Relaxed structures: Pd3Ni4Ge4Si

In Pd3Ni4Ge4Si, one Pd atom in 6 (site 1 of 2) was replaced by Co, Zn or In. All runs used one cell of 24 atoms, in which the atoms and the lattice relaxed.

Pd3Ni4Ge4Si (Fmm2), relaxed in r2SCAN (VASP):
{"group": "Fmm2", "cell": {"a": 7.452, "b": 7.453, "c": 11.869}, "sites": [["Ge", "4a", 0, 0, 0.4037], ["Ge", "4a", 0, 0, 0.8666], ["Ge", "8b", 0.25, 0.25, 0.1177], ["Ni", "8c", 0, 0.2445, 0.2446], ["Ni", "8d", 0.2444, 0, 0.2445], ["Pd", "4a", 0, 0, 0.0686], ["Pd", "8b", 0.25, 0.25, 0.4114], ["Si", "4a", 0, 0, 0.6248]]}

Pd3Ni4Ge4Si (Fmm2), relaxed in PBEsol (VASP):
{"group": "Fmm2", "cell": {"a": 7.395, "b": 7.4, "c": 11.868}, "sites": [["Ge", "4a", 0, 0, 0.404], ["Ge", "4a", 0, 0, 0.8676], ["Ge", "8b", 0.25, 0.25, 0.1165], ["Ni", "8c", 0, 0.244, 0.245], ["Ni", "8d", 0.2438, 0, 0.245], ["Pd", "4a", 0, 0, 0.069], ["Pd", "8b", 0.25, 0.25, 0.4114], ["Si", "4a", 0, 0, 0.6238]]}

Co substituting for Pd (site 1 of 2) in Pd3Ni4Ge4Si (Fmm2), 1 in 6, relaxed in r2SCAN (VASP):
24
Lattice="-2.6187 -2.6187 -5.9098 2.6187 2.6187 -5.9098 5.2367 -5.2367 0" pbc="T T T"
Pd 0 0 -11.018
Si 2.618 -2.618 -10.34
Ni 3.943 -3.943 -8.949
Ni 1.293 -1.293 -8.949
Ge 2.618 -2.618 -7.375
Ge 0 0 -7.073
Pd 2.632 -5.245 -6.953
Pd -0.008 -2.604 -6.953
Pd 5.245 -2.632 -6.953
Pd 2.604 0.008 -6.953
Co 2.618 -2.618 -5.078
Ge 2.612 -5.161 -4.529
Ge 0.076 -2.625 -4.529
Ge 5.161 -2.612 -4.529
Ge 2.625 -0.076 -4.529
Si 0 0 -4.451
Ni -1.336 -1.336 -3.061
Ni 1.336 1.336 -3.061
Ni 1.336 -3.901 -2.994
Ni 3.883 -3.883 -3.014
Ni 1.354 -1.354 -3.014
Ni 3.901 -1.336 -2.994
Ge 0 0 -1.588
Ge 2.618 -2.618 -1.127

Co substituting for Pd (site 1 of 2) in Pd3Ni4Ge4Si (Fmm2), 1 in 6, relaxed in PBEsol (VASP):
24
Lattice="-2.6018 -2.6018 -5.911 2.6018 2.6018 -5.911 5.1984 -5.1984 0" pbc="T T T"
Pd 0 0 -11.017
Si 2.599 -2.599 -10.345
Ni 3.919 -3.919 -8.939
Ni 1.279 -1.279 -8.939
Ge 2.599 -2.599 -7.363
Ge 0 0 -7.077
Pd 2.608 -5.215 -6.956
Pd -0.016 -2.59 -6.956
Pd 5.215 -2.608 -6.956
Pd 2.59 0.016 -6.956
Co 2.599 -2.599 -5.066
Ge 2.59 -5.126 -4.544
Ge 0.073 -2.608 -4.544
Ge 5.126 -2.59 -4.544
Ge 2.608 -0.073 -4.544
Si 0 0 -4.471
Ni -1.33 -1.33 -3.059
Ni 1.33 1.33 -3.059
Ni 1.326 -3.872 -2.988
Ni 3.853 -3.853 -3.016
Ni 1.346 -1.346 -3.016
Ni 3.872 -1.326 -2.988
Ge 0 0 -1.581
Ge 2.599 -2.599 -1.116

Zn substituting for Pd (site 1 of 2) in Pd3Ni4Ge4Si (Fmm2), 1 in 6, relaxed in r2SCAN (VASP):
24
Lattice="-2.6669 -2.6669 -5.8473 2.6669 2.6669 -5.8473 5.3244 -5.3244 0" pbc="T T T"
Pd 0 0 -10.887
Si 2.662 -2.662 -10.151
Ni 4.015 -4.015 -8.724
Ni 1.31 -1.31 -8.724
Ge 2.662 -2.662 -7.234
Ge 0 0 -7.021
Pd 2.588 -5.462 -6.937
Pd -0.137 -2.737 -6.937
Pd 5.462 -2.588 -6.937
Pd 2.737 0.137 -6.937
Zn 2.662 -2.662 -4.794
Ge 2.613 -5.403 -4.486
Ge -0.079 -2.712 -4.486
Ge 5.403 -2.613 -4.486
Si 0 0 -4.475
Ge 2.712 0.079 -4.486
Ni 3.973 -3.973 -3.148
Ni 1.351 -1.351 -3.148
Ni 1.352 -3.972 -2.963
Ni -1.357 -1.357 -3.033
Ni 3.972 -1.352 -2.963
Ni 1.357 1.357 -3.033
Ge 0 0 -1.619
Ge 2.662 -2.662 -1.029

Zn substituting for Pd (site 1 of 2) in Pd3Ni4Ge4Si (Fmm2), 1 in 6, relaxed in PBEsol (VASP):
24
Lattice="-2.6443 -2.6443 -5.8528 2.6443 2.6443 -5.8528 5.2868 -5.2868 0" pbc="T T T"
Pd 0 0 -10.904
Si 2.643 -2.643 -10.171
Ni 3.984 -3.984 -8.734
Ni 1.302 -1.302 -8.734
Ge 2.643 -2.643 -7.217
Ge 0 0 -7.015
Pd 2.582 -5.421 -6.945
Pd -0.134 -2.705 -6.945
Pd 5.421 -2.582 -6.945
Pd 2.705 0.134 -6.945
Zn 2.643 -2.643 -4.789
Ge 2.599 -5.363 -4.508
Ge -0.076 -2.688 -4.508
Ge 5.363 -2.599 -4.508
Si 0 0 -4.482
Ge 2.688 0.076 -4.508
Ni 3.94 -3.94 -3.136
Ni 1.347 -1.347 -3.136
Ni 1.346 -3.941 -2.956
Ni -1.355 -1.355 -3.034
Ni 3.941 -1.346 -2.956
Ni 1.355 1.355 -3.034
Ge 0 0 -1.617
Ge 2.643 -2.643 -1.036

In substituting for Pd (site 1 of 2) in Pd3Ni4Ge4Si (Fmm2), 1 in 6, relaxed in r2SCAN (VASP):
24
Lattice="-2.6895 -2.6895 -5.8753 2.6895 2.6895 -5.8753 5.3888 -5.3888 0" pbc="T T T"
Pd 0 0 -10.931
Si 2.694 -2.694 -10.197
Ni 4.083 -4.083 -8.742
Ni 1.306 -1.306 -8.742
Ge 2.694 -2.694 -7.411
Ge 0 0 -7.06
Pd 2.602 -5.553 -6.965
Pd -0.164 -2.787 -6.965
Pd 5.553 -2.602 -6.965
Pd 2.787 0.164 -6.965
In 2.694 -2.694 -4.888
Ge 2.649 -5.526 -4.485
Ge -0.137 -2.74 -4.485
Ge 5.526 -2.649 -4.485
Si 0 0 -4.501
Ge 2.74 0.137 -4.485
Ni 4.063 -4.063 -3.174
Ni 1.326 -1.326 -3.174
Ni 1.364 -4.025 -2.976
Ni -1.368 -1.368 -3.022
Ni 4.025 -1.364 -2.976
Ni 1.368 1.368 -3.022
Ge 0 0 -1.616
Ge 2.694 -2.694 -1.024

In substituting for Pd (site 1 of 2) in Pd3Ni4Ge4Si (Fmm2), 1 in 6, relaxed in PBEsol (VASP):
24
Lattice="-2.6652 -2.6652 -5.8807 2.6652 2.6652 -5.8807 5.3479 -5.3479 0" pbc="T T T"
Pd 0 0 -10.947
Si 2.674 -2.674 -10.223
Ni 4.051 -4.051 -8.753
Ni 1.296 -1.296 -8.753
Ge 2.674 -2.674 -7.404
Pd 2.599 -5.5 -6.97
Pd -0.152 -2.749 -6.97
Pd 5.5 -2.599 -6.97
Ge 0 0 -7.047
Pd 2.749 0.152 -6.97
In 2.674 -2.674 -4.893
Ge 2.634 -5.485 -4.507
Ge -0.137 -2.714 -4.507
Ge 5.485 -2.634 -4.507
Si 0 0 -4.499
Ge 2.714 0.137 -4.507
Ni 4.021 -4.021 -3.154
Ni 1.327 -1.327 -3.154
Ni 1.362 -3.986 -2.972
Ni -1.363 -1.363 -3.02
Ni 3.986 -1.362 -2.972
Ni 1.363 1.363 -3.02
Ge 0 0 -1.611
Ge 2.674 -2.674 -1.046
